Relaxed structures: Zn4S3Se

One point defect at a time was put into Zn4S3Se: S vacancy (site 1 of 6); S vacancy (site 5 of 6); Se vacancy (site 1 of 2). The perfect cell has 32 atoms. Its lattice was held, and the atoms relaxed.

Zn4S3Se (Cm), relaxed in HSE06:
{"group": "Cm", "cell": {"a": 26.277, "b": 3.883, "c": 6.726, "beta": 104.81}, "sites": [["S", "2a", 0.0931, 0.5, 0.5897], ["S", "2a", 0.2198, 0, 0.5556], ["S", "2a", 0.345, 0.5, 0.8422], ["S", "2a", 0.3451, 0, 0.3478], ["S", "2a", 0.4665, 0, 0.1355], ["S", "2a", 0.469, 0.5, 0.633], ["Se", "2a", 0.0914, 0, 0.0947], ["Se", "2a", 0.2199, 0.5, 0.0517], ["Zn", "2a", 0.1235, 0.5, 0.9474], ["Zn", "2a", 0.1266, 0, 0.4687], ["Zn", "2a", 0.2526, 0.5, 0.7431], ["Zn", "2a", 0.2526, 0, 0.2633], ["Zn", "2a", 0.3737, 0, 0.0418], ["Zn", "2a", 0.3763, 0.5, 0.5413], ["Zn", "2a", 0.495, 0.5, 0.9961], ["Zn", "2a", 0.4998, 0, 0.4981]]}

A neutral S vacancy (site 1 of 6) in Zn4S3Se (Cm), 32-atom cell, relaxed in HSE06:
31
Lattice="0 -7.7661 0 -1.7237 -3.8831 6.5017 -11.4176 1.9415 -6.501" pbc="T T T"
Zn -8.664 -3.839 -4.578
Zn -8.698 -0.044 -4.573
Zn -12.262 -7.497 -3.009
Zn -12.255 -4.153 -3.01
S -10.004 -7.767 -2.598
S -9.993 -3.884 -2.609
Zn -6.104 -7.757 -1.58
Zn -6.092 -3.892 -1.603
Zn -9.449 -1.945 -1.353
Zn -9.51 -5.822 -1.288
S -3.808 -3.886 -1.12
S -3.818 0.003 -1.05
S -7.198 -5.817 -0.774
S -7.162 -1.949 -0.792
Zn -0.647 -3.883 0.405
Se -10.894 -9.707 0.605
Se -11.128 -5.827 0.602
Zn -3.112 -3.881 1.238
Zn -3.666 -7.767 1.329
Zn -6.823 -5.793 1.548
Zn -6.841 -1.972 1.537
S -1.345 -7.767 1.963
S -4.537 -5.739 2.12
S -4.548 -2.026 2.116
Se -7.983 -7.76 2.453
Se -8.029 -3.887 2.485
Zn -4.548 -9.717 4.47
Zn -4.55 -5.816 4.475
S -2.306 -9.692 5.229
S -2.302 -5.84 5.227
Zn -1.815 -3.882 6.415

A neutral S vacancy (site 1 of 6) in Zn4S3Se (Cm), 32-atom cell, relaxed in PBEsol:
31
Lattice="0 -7.6673 0 -1.7016 -3.8337 6.4174 -11.2822 1.9168 -6.4196" pbc="T T T"
Zn -8.554 -3.787 -4.516
Zn -8.598 -0.047 -4.513
Zn -12.126 -7.421 -2.992
Zn -12.116 -4.086 -2.99
S -9.889 -7.673 -2.569
S -9.875 -3.832 -2.581
Zn -6.033 -7.656 -1.554
Zn -6.018 -3.845 -1.574
Zn -9.414 -5.749 -1.282
Zn -9.335 -1.922 -1.341
S -3.759 -3.836 -1.091
S -3.774 0.004 -1.038
S -7.123 -5.743 -0.768
S -7.076 -1.924 -0.784
Zn -0.637 -3.833 0.408
Se -10.765 -9.582 0.596
Se -11.015 -5.755 0.589
Zn -3.051 -3.83 1.232
Zn -3.621 -7.668 1.311
Zn -6.728 -5.714 1.523
Zn -6.748 -1.951 1.513
S -1.334 -7.668 1.925
S -4.47 -5.654 2.089
S -4.482 -2.011 2.086
Se -7.874 -7.661 2.422
Se -7.933 -3.839 2.451
Zn -4.493 -9.592 4.413
Zn -4.496 -5.742 4.417
S -2.282 -9.555 5.17
S -2.278 -5.778 5.17
Zn -1.795 -3.832 6.329

A neutral S vacancy (site 1 of 6) in Zn4S3Se (Cm), 32-atom cell, relaxed in r2SCAN:
31
Lattice="0 -7.7088 0 -1.7117 -3.8544 6.4562 -11.3587 1.9272 -6.4608" pbc="T T T"
Zn -8.615 -3.811 -4.545
Zn -8.653 -0.044 -4.541
Zn -12.198 -7.441 -2.993
Zn -12.19 -4.124 -2.994
S -9.954 -7.711 -2.584
S -9.942 -3.855 -2.595
Zn -6.073 -7.699 -1.569
Zn -6.06 -3.864 -1.591
Zn -9.469 -5.779 -1.28
Zn -9.397 -1.931 -1.346
S -3.79 -3.857 -1.112
S -3.801 0.003 -1.047
S -7.168 -5.774 -0.773
S -7.126 -1.934 -0.79
Zn -0.651 -3.854 0.411
Se -10.837 -9.635 0.597
Se -11.079 -5.785 0.599
Zn -3.066 -3.852 1.225
Zn -3.646 -7.71 1.317
Zn -6.777 -5.748 1.532
Zn -6.795 -1.96 1.522
S -1.339 -7.71 1.945
S -4.505 -5.69 2.098
S -4.516 -2.018 2.094
Se -7.934 -7.703 2.433
Se -7.985 -3.859 2.464
Zn -4.524 -9.645 4.433
Zn -4.526 -5.773 4.437
S -2.296 -9.618 5.192
S -2.292 -5.799 5.19
Zn -1.802 -3.853 6.37

A neutral S vacancy (site 5 of 6) in Zn4S3Se (Cm), 32-atom cell, relaxed in HSE06:
31
Lattice="0 -7.7661 0 -1.7237 -3.8831 6.5017 -11.4176 1.9415 -6.501" pbc="T T T"
Zn -8.696 -0.007 -4.532
Zn -8.615 -3.875 -4.44
S -10.027 -7.781 -2.61
S -10.045 -3.87 -2.596
Zn -6.202 -7.765 -1.518
Zn -9.444 -5.819 -1.382
Zn -9.412 -1.95 -1.368
Zn -5.658 -3.889 -1.17
S -3.856 -7.765 -0.984
S -7.168 -5.807 -0.693
S -7.147 -1.963 -0.688
Zn -0.077 -7.754 -0.021
Zn -0.127 -3.89 -0.003
Se -10.86 -9.678 0.623
Se -10.893 -5.853 0.61
Zn -3.894 -3.887 0.783
Zn -3.611 -7.768 1.411
Zn -6.994 -9.641 1.635
Zn -6.993 -5.894 1.631
S -1.519 -3.882 1.867
S -1.338 -7.766 1.971
S -4.688 -5.822 2.171
S -4.689 -1.948 2.168
Se -8.042 -3.886 2.552
Se -7.981 -7.766 2.806
Zn -0.893 -5.769 3.18
Zn -0.883 -1.996 3.182
Zn -4.412 -9.979 4.417
Zn -4.398 -5.543 4.418
S -2.253 -9.709 5.161
S -2.243 -5.817 5.174

A neutral S vacancy (site 5 of 6) in Zn4S3Se (Cm), 32-atom cell, relaxed in PBEsol:
31
Lattice="0 -7.6673 0 -1.7016 -3.8337 6.4174 -11.2822 1.9168 -6.4196" pbc="T T T"
Zn -8.598 -0.006 -4.475
Zn -8.508 -3.827 -4.377
S -9.912 -7.684 -2.576
S -9.935 -3.819 -2.566
Zn -6.127 -7.668 -1.497
Zn -9.324 -5.742 -1.375
Zn -9.289 -1.929 -1.358
Zn -5.547 -3.844 -1.148
S -3.825 -7.667 -0.962
S -7.072 -5.72 -0.697
S -7.048 -1.956 -0.691
Zn -0.082 -7.652 -0.026
Zn -0.123 -3.841 -0.006
Se -10.728 -9.551 0.607
Se -10.758 -5.783 0.596
Zn -3.828 -3.84 0.782
Zn -3.572 -7.671 1.394
Zn -6.905 -9.517 1.605
Zn -6.906 -5.821 1.6
S -1.515 -3.831 1.836
S -1.322 -7.667 1.946
S -4.63 -5.738 2.133
S -4.632 -1.935 2.132
Se -7.947 -3.837 2.514
Se -7.876 -7.668 2.782
Zn -0.891 -5.694 3.139
Zn -0.879 -1.971 3.145
Zn -4.388 -9.825 4.377
Zn -4.363 -5.486 4.371
S -2.234 -9.581 5.093
S -2.218 -5.744 5.108

A neutral S vacancy (site 5 of 6) in Zn4S3Se (Cm), 32-atom cell, relaxed in r2SCAN:
31
Lattice="0 -7.7088 0 -1.7117 -3.8544 6.4562 -11.3587 1.9272 -6.4608" pbc="T T T"
Zn -8.652 -0.007 -4.502
Zn -8.566 -3.846 -4.407
S -9.977 -7.725 -2.595
S -9.997 -3.84 -2.583
Zn -6.171 -7.707 -1.506
Zn -9.391 -5.774 -1.378
Zn -9.357 -1.937 -1.363
Zn -5.604 -3.861 -1.152
S -3.842 -7.708 -0.976
S -7.129 -5.759 -0.692
S -7.107 -1.954 -0.686
Zn -0.076 -7.696 -0.021
Zn -0.124 -3.862 -0.003
Se -10.801 -9.605 0.614
Se -10.834 -5.812 0.601
Zn -3.879 -3.859 0.76
Zn -3.591 -7.711 1.401
Zn -6.954 -9.568 1.622
Zn -6.953 -5.852 1.617
S -1.519 -3.853 1.846
S -1.331 -7.709 1.956
S -4.663 -1.938 2.148
S -4.662 -5.775 2.15
Se -8 -3.857 2.533
Se -7.933 -7.708 2.792
Zn -0.889 -5.723 3.156
Zn -0.878 -1.984 3.159
Zn -4.39 -9.908 4.385
Zn -4.374 -5.499 4.384
S -2.243 -9.637 5.123
S -2.231 -5.775 5.137

A neutral Se vacancy (site 1 of 2) in Zn4S3Se (Cm), 32-atom cell, relaxed in HSE06:
31
Lattice="0 -7.7661 0 -1.7237 -3.8831 6.5017 -11.4176 1.9415 -6.501" pbc="T T T"
Zn -11.19 -5.824 -6.23
Zn -8.929 -4.379 -4.775
Zn -8.926 0.493 -4.775
S -10.01 -7.715 -2.642
S -10.011 -3.935 -2.642
Zn -9.124 -1.943 -1.935
Zn -6.095 -7.724 -1.644
Zn -6.066 -3.924 -1.648
Zn -9.483 -5.823 -1.283
S -3.827 -7.757 -0.979
S -3.785 -3.892 -0.998
S -7.164 -5.818 -0.765
S -7.106 -1.946 -0.822
Zn -0.065 -3.883 0.016
Se -10.878 -5.825 0.716
Zn -3.62 -7.748 1.392
Zn -3.641 -3.901 1.384
Zn -7.01 -5.825 1.577
Zn -6.903 -1.939 1.577
S -1.367 -3.889 2.028
S -1.342 -7.762 2.084
S -4.65 -9.707 2.26
S -4.715 -5.825 2.274
Se -8.181 -7.82 2.418
Se -8.179 -3.827 2.419
Zn -0.92 -9.734 3.343
Zn -0.919 -5.8 3.353
Zn -4.456 -9.736 4.65
Zn -4.474 -5.796 4.655
S -2.173 -9.784 5.342
S -2.184 -5.749 5.344

A neutral Se vacancy (site 1 of 2) in Zn4S3Se (Cm), 32-atom cell, relaxed in PBEsol:
31
Lattice="0 -7.6673 0 -1.7016 -3.8337 6.4174 -11.2822 1.9168 -6.4196" pbc="T T T"
Zn -10.99 -5.751 -6.114
Zn -8.848 -4.346 -4.728
Zn -8.846 0.512 -4.729
S -9.895 -7.609 -2.616
S -9.897 -3.892 -2.616
Zn -9.009 -1.918 -1.923
Zn -6.025 -7.623 -1.632
Zn -5.989 -3.876 -1.636
Zn -9.371 -5.748 -1.267
S -3.787 -7.658 -0.969
S -3.735 -3.843 -0.991
S -7.079 -5.742 -0.761
S -7.013 -1.922 -0.816
Zn -0.066 -3.835 0.013
Se -10.745 -5.75 0.72
Zn -3.574 -7.646 1.371
Zn -3.599 -3.855 1.363
Zn -6.93 -5.751 1.553
Zn -6.81 -1.914 1.552
S -1.352 -3.841 2.001
S -1.323 -7.663 2.059
S -4.589 -9.582 2.232
S -4.666 -5.752 2.247
Se -8.105 -7.726 2.372
Se -8.103 -3.773 2.371
Zn -0.915 -9.61 3.306
Zn -0.914 -5.727 3.317
Zn -4.391 -9.617 4.593
Zn -4.41 -5.718 4.6
S -2.137 -9.674 5.289
S -2.15 -5.663 5.293

A neutral Se vacancy (site 1 of 2) in Zn4S3Se (Cm), 32-atom cell, relaxed in r2SCAN:
31
Lattice="0 -7.7088 0 -1.7117 -3.8544 6.4562 -11.3587 1.9272 -6.4608" pbc="T T T"
Zn -11.079 -5.781 -6.163
Zn -8.898 -4.367 -4.755
Zn -8.896 0.511 -4.755
S -9.96 -7.656 -2.63
S -9.962 -3.908 -2.629
Zn -9.068 -1.929 -1.937
Zn -6.065 -7.665 -1.639
Zn -6.032 -3.897 -1.643
Zn -9.434 -5.78 -1.276
S -3.812 -7.7 -0.975
S -3.765 -3.864 -0.995
S -7.128 -5.774 -0.764
S -7.067 -1.932 -0.821
Zn -0.068 -3.855 0.013
Se -10.823 -5.781 0.709
Zn -3.597 -7.689 1.38
Zn -3.622 -3.874 1.372
Zn -6.973 -5.782 1.563
Zn -6.858 -1.924 1.562
S -1.362 -3.861 2.013
S -1.333 -7.704 2.07
S -4.623 -9.634 2.243
S -4.694 -5.783 2.259
Se -8.146 -7.766 2.391
Se -8.144 -3.795 2.391
Zn -0.918 -9.662 3.324
Zn -0.917 -5.757 3.335
Zn -4.424 -9.668 4.619
Zn -4.442 -5.75 4.625
S -2.156 -9.721 5.313
S -2.167 -5.698 5.317
